Relaxed structures: MgCd2Zn3S6

Biaxial strain was applied to MgCd2Zn3S6 in the (11-20) plane. Positive strain is tensile. Indices refer to the conventional cell of the ordered crystal (P3m1). The atoms and the rest of the lattice relaxed, so that the only stress is the imposed one.

MgCd2Zn3S6 (P3m1), relaxed in HSE06 (VASP):
{"group": "P3m1", "cell": {"a": 3.963, "c": 19.574}, "sites": [["Cd", "1b", "1/3", "2/3", 0.4919], ["Cd", "1c", "2/3", "1/3", 0.6732], ["Mg", "1a", 0, 0, 0.8451], ["S", "1a", 0, 0, 0.4406], ["S", "1a", 0, 0, 0.9701], ["S", "1b", "1/3", "2/3", 0.1275], ["S", "1b", "1/3", "2/3", 0.6212], ["S", "1c", "2/3", "1/3", 0.2844], ["S", "1c", "2/3", "1/3", 0.8028], ["Zn", "1a", 0, 0, 0.321], ["Zn", "1b", "1/3", "2/3", 0.0077], ["Zn", "1c", "2/3", "1/3", 0.1644]]}

MgCd2Zn3S6 (P3m1), relaxed in PBEsol (VASP):
{"group": "P3m1", "cell": {"a": 3.922, "c": 19.414}, "sites": [["Cd", "1b", "1/3", "2/3", 0.4915], ["Cd", "1c", "2/3", "1/3", 0.673], ["Mg", "1a", 0, 0, 0.8458], ["S", "1a", 0, 0, 0.4394], ["S", "1a", 0, 0, 0.9718], ["S", "1b", "1/3", "2/3", 0.1282], ["S", "1b", "1/3", "2/3", 0.6203], ["S", "1c", "2/3", "1/3", 0.2842], ["S", "1c", "2/3", "1/3", 0.8021], ["Zn", "1a", 0, 0, 0.3203], ["Zn", "1b", "1/3", "2/3", 0.0088], ["Zn", "1c", "2/3", "1/3", 0.1646]]}

MgCd2Zn3S6 (P3m1), -1% biaxial strain in the (11-20) plane, relaxed in HSE06 (VASP):
{"group": "Cm", "cell": {"a": 6.796, "b": 3.998, "c": 19.375, "beta": 90.0}, "sites": [["Cd", "2a", 0.004, 0, 0.4917], ["Cd", "2a", 0.3347, 0, 0.6731], ["Mg", "2a", 0.1667, 0.5, 0.8449], ["S", "2a", 0.1642, 0.5, 0.9704], ["S", "2a", 0.1674, 0.5, 0.4409], ["S", "2a", 0.3308, 0, 0.8033], ["S", "2a", 0.333, 0, 0.2846], ["S", "2a", 0.4982, 0.5, 0.6216], ["S", "2a", 0.4991, 0.5, 0.1277], ["Zn", "2a", 0.1681, 0.5, 0.3206], ["Zn", "2a", 0.3343, 0, 0.164], ["Zn", "2a", 0.4993, 0.5, 0.0073]]}

MgCd2Zn3S6 (P3m1), -1% biaxial strain in the (11-20) plane, relaxed in PBEsol (VASP):
{"group": "Cm", "cell": {"a": 6.725, "b": 3.959, "c": 19.218, "beta": 90.0}, "sites": [["Cd", "2a", 0.0046, 0, 0.4912], ["Cd", "2a", 0.3348, 0, 0.6729], ["Mg", "2a", 0.1669, 0.5, 0.8456], ["S", "2a", 0.1637, 0.5, 0.9721], ["S", "2a", 0.1677, 0.5, 0.4397], ["S", "2a", 0.3307, 0, 0.8027], ["S", "2a", 0.3331, 0, 0.2844], ["S", "2a", 0.4981, 0.5, 0.6207], ["S", "2a", 0.4987, 0.5, 0.1285], ["Zn", "2a", 0.1685, 0.5, 0.3198], ["Zn", "2a", 0.3341, 0, 0.1641], ["Zn", "2a", 0.499, 0.5, 0.0083]]}

MgCd2Zn3S6 (P3m1), -1% biaxial strain in the (11-20) plane, relaxed in r2SCAN (VASP):
{"group": "Cm", "cell": {"a": 6.761, "b": 3.98, "c": 19.344, "beta": 90.0}, "sites": [["Cd", "2a", 0.0051, 0, 0.4912], ["Cd", "2a", 0.3349, 0, 0.6737], ["Mg", "2a", 0.1661, 0.5, 0.8458], ["S", "2a", 0.1633, 0.5, 0.9714], ["S", "2a", 0.1683, 0.5, 0.4392], ["S", "2a", 0.33, 0, 0.8038], ["S", "2a", 0.333, 0, 0.2841], ["S", "2a", 0.4982, 0.5, 0.621], ["S", "2a", 0.4996, 0.5, 0.128], ["Zn", "2a", 0.1681, 0.5, 0.3197], ["Zn", "2a", 0.3352, 0, 0.164], ["Zn", "2a", 0.4984, 0.5, 0.0082]]}

MgCd2Zn3S6 (P3m1), +1% biaxial strain in the (11-20) plane, relaxed in HSE06 (VASP):
{"group": "Cm", "cell": {"a": 6.934, "b": 3.931, "c": 19.766, "beta": 90.0}, "sites": [["Cd", "2a", 0.0035, 0, 0.5079], ["Cd", "2a", 0.1687, 0.5, 0.3267], ["Mg", "2a", 0.3336, 0, 0.1548], ["S", "2a", 0.1647, 0.5, 0.1977], ["S", "2a", 0.1661, 0.5, 0.7158], ["S", "2a", 0.3312, 0, 0.0301], ["S", "2a", 0.3339, 0, 0.5595], ["S", "2a", 0.4986, 0.5, 0.8727], ["S", "2a", 0.4992, 0.5, 0.379], ["Zn", "2a", 0.1668, 0.5, 0.8352], ["Zn", "2a", 0.3343, 0, 0.6786], ["Zn", "2a", 0.4993, 0.5, 0.9919]]}

MgCd2Zn3S6 (P3m1), +1% biaxial strain in the (11-20) plane, relaxed in PBEsol (VASP):
{"group": "Cm", "cell": {"a": 6.861, "b": 3.887, "c": 19.607, "beta": 90.0}, "sites": [["Cd", "2a", 0.0035, 0, 0.5083], ["Cd", "2a", 0.1682, 0.5, 0.327], ["Mg", "2a", 0.334, 0, 0.1541], ["S", "2a", 0.1648, 0.5, 0.1984], ["S", "2a", 0.1661, 0.5, 0.716], ["S", "2a", 0.331, 0, 0.0285], ["S", "2a", 0.3337, 0, 0.5607], ["S", "2a", 0.4985, 0.5, 0.38], ["S", "2a", 0.4989, 0.5, 0.872], ["Zn", "2a", 0.1674, 0.5, 0.835], ["Zn", "2a", 0.3345, 0, 0.6792], ["Zn", "2a", 0.4994, 0.5, 0.9908]]}

MgCd2Zn3S6 (P3m1), +1% biaxial strain in the (11-20) plane, relaxed in r2SCAN (VASP):
{"group": "Cm", "cell": {"a": 6.898, "b": 3.909, "c": 19.735, "beta": 90.0}, "sites": [["Cd", "2a", 0.0041, 0, 0.5083], ["Cd", "2a", 0.1686, 0.5, 0.3262], ["Mg", "2a", 0.3333, 0, 0.1538], ["S", "2a", 0.1643, 0.5, 0.1972], ["S", "2a", 0.1661, 0.5, 0.7164], ["S", "2a", 0.3303, 0, 0.0291], ["S", "2a", 0.3342, 0, 0.5612], ["S", "2a", 0.4989, 0.5, 0.3797], ["S", "2a", 0.4995, 0.5, 0.8724], ["Zn", "2a", 0.1682, 0.5, 0.8352], ["Zn", "2a", 0.3341, 0, 0.6794], ["Zn", "2a", 0.4983, 0.5, 0.991]]}

MgCd2Zn3S6 (P3m1), +2% biaxial strain in the (11-20) plane, relaxed in HSE06 (VASP):
{"group": "Cm", "cell": {"a": 7.002, "b": 3.902, "c": 19.962, "beta": 90.0}, "sites": [["Cd", "2a", 0.0061, 0, 0.5077], ["Cd", "2a", 0.1702, 0.5, 0.3267], ["Mg", "2a", 0.3341, 0, 0.1547], ["S", "2a", 0.1633, 0.5, 0.1982], ["S", "2a", 0.1659, 0.5, 0.716], ["S", "2a", 0.3293, 0, 0.0304], ["S", "2a", 0.3339, 0, 0.5596], ["S", "2a", 0.4979, 0.5, 0.8729], ["S", "2a", 0.4982, 0.5, 0.3793], ["Zn", "2a", 0.1674, 0.5, 0.8349], ["Zn", "2a", 0.3352, 0, 0.6781], ["Zn", "2a", 0.4984, 0.5, 0.9916]]}

MgCd2Zn3S6 (P3m1), +2% biaxial strain in the (11-20) plane, relaxed in PBEsol (VASP):
{"group": "Cm", "cell": {"a": 6.929, "b": 3.855, "c": 19.801, "beta": 90.0}, "sites": [["Cd", "2a", 0.0064, 0, 0.5081], ["Cd", "2a", 0.1705, 0.5, 0.327], ["Mg", "2a", 0.3347, 0, 0.154], ["S", "2a", 0.1633, 0.5, 0.199], ["S", "2a", 0.1656, 0.5, 0.7162], ["S", "2a", 0.3289, 0, 0.0287], ["S", "2a", 0.3338, 0, 0.5609], ["S", "2a", 0.4974, 0.5, 0.8721], ["S", "2a", 0.4981, 0.5, 0.3803], ["Zn", "2a", 0.1672, 0.5, 0.8346], ["Zn", "2a", 0.3354, 0, 0.6788], ["Zn", "2a", 0.4987, 0.5, 0.9904]]}

MgCd2Zn3S6 (P3m1), +2% biaxial strain in the (11-20) plane, relaxed in r2SCAN (VASP):
{"group": "Cm", "cell": {"a": 6.966, "b": 3.878, "c": 19.931, "beta": 90.0}, "sites": [["Cd", "2a", 0.0073, 0, 0.5081], ["Cd", "2a", 0.1702, 0.5, 0.3261], ["Mg", "2a", 0.3336, 0, 0.1537], ["S", "2a", 0.1625, 0.5, 0.1976], ["S", "2a", 0.166, 0.5, 0.7166], ["S", "2a", 0.3284, 0, 0.0293], ["S", "2a", 0.3346, 0, 0.5613], ["S", "2a", 0.4978, 0.5, 0.3799], ["S", "2a", 0.4983, 0.5, 0.8726], ["Zn", "2a", 0.1682, 0.5, 0.8349], ["Zn", "2a", 0.3355, 0, 0.6791], ["Zn", "2a", 0.4976, 0.5, 0.9907]]}

MgCd2Zn3S6 (P3m1), +2% biaxial strain in the (11-20) plane, other dimensions held, relaxed in HSE06 (VASP):
{"group": "Cm", "cell": {"a": 7.002, "b": 3.964, "c": 19.962, "beta": 90.0}, "sites": [["Cd", "2a", 0.0033, 0, 0.508], ["Cd", "2a", 0.169, 0.5, 0.3272], ["Mg", "2a", 0.3341, 0, 0.1551], ["S", "2a", 0.1652, 0.5, 0.1981], ["S", "2a", 0.1659, 0.5, 0.7157], ["S", "2a", 0.3313, 0, 0.0303], ["S", "2a", 0.3335, 0, 0.5592], ["S", "2a", 0.4987, 0.5, 0.8727], ["S", "2a", 0.4993, 0.5, 0.379], ["Zn", "2a", 0.1666, 0.5, 0.8349], ["Zn", "2a", 0.3339, 0, 0.6781], ["Zn", "2a", 0.4991, 0.5, 0.9917]]}

MgCd2Zn3S6 (P3m1), +2% biaxial strain in the (11-20) plane, other dimensions held, relaxed in PBEsol (VASP):
{"group": "Cm", "cell": {"a": 6.929, "b": 3.922, "c": 19.801, "beta": 90.0}, "sites": [["Cd", "2a", 0.0035, 0, 0.5085], ["Cd", "2a", 0.1688, 0.5, 0.3275], ["Mg", "2a", 0.3341, 0, 0.1545], ["S", "2a", 0.165, 0.5, 0.1989], ["S", "2a", 0.166, 0.5, 0.7158], ["S", "2a", 0.3311, 0, 0.0286], ["S", "2a", 0.3337, 0, 0.5603], ["S", "2a", 0.4986, 0.5, 0.8719], ["S", "2a", 0.4991, 0.5, 0.38], ["Zn", "2a", 0.1668, 0.5, 0.8347], ["Zn", "2a", 0.3342, 0, 0.6788], ["Zn", "2a", 0.4992, 0.5, 0.9906]]}

MgCd2Zn3S6 (P3m1), +2% biaxial strain in the (11-20) plane, other dimensions held, relaxed in r2SCAN (VASP):
{"group": "Cm", "cell": {"a": 6.966, "b": 3.943, "c": 19.931, "beta": 90.0}, "sites": [["Cd", "2a", 0.0041, 0, 0.5085], ["Cd", "2a", 0.1692, 0.5, 0.3267], ["Mg", "2a", 0.3341, 0, 0.1541], ["S", "2a", 0.1651, 0.5, 0.1975], ["S", "2a", 0.1655, 0.5, 0.7163], ["S", "2a", 0.331, 0, 0.0292], ["S", "2a", 0.3341, 0, 0.5608], ["S", "2a", 0.4986, 0.5, 0.8724], ["S", "2a", 0.4995, 0.5, 0.3797], ["Zn", "2a", 0.1667, 0.5, 0.835], ["Zn", "2a", 0.3333, 0, 0.679], ["Zn", "2a", 0.4988, 0.5, 0.9909]]}
